Relaxed structures: CdSnO3

In CdSnO3, every Sn atom was replaced by Si or Hf. Each began in the structure of CdSnO3, and the atoms and the lattice relaxed within its symmetry.

CdSiO3 (C2/m), unstable to distortion according to a learned potential, relaxed in PBEsol (GPAW):
{"group": "C2/m", "cell": {"a": 11.385, "b": 2.849, "c": 6.932, "beta": 106.76}, "sites": [["Cd", "4i", 0.1235, 0.5, 0.342], ["O", "4i", 0.0664, 0.5, 0.8225], ["O", "4i", 0.1689, 0, 0.5952], ["O", "4i", 0.2113, 0, 0.1071], ["Si", "4i", 0.1639, 0, 0.8366]]}

CdHfO3 (C2/m), relaxed in PBEsol (GPAW) (doubtful):
{"group": "C2/m", "cell": {"a": 12.007, "b": 3.255, "c": 7.248, "beta": 106.7}, "sites": [["Cd", "4i", 0.1417, 0.5, 0.3447], ["Hf", "4i", 0.1467, 0, 0.8261], ["O", "4i", 0.0415, 0.5, 0.8117], ["O", "4i", 0.1574, 0, 0.5559], ["O", "4i", 0.2221, 0, 0.1286]]}
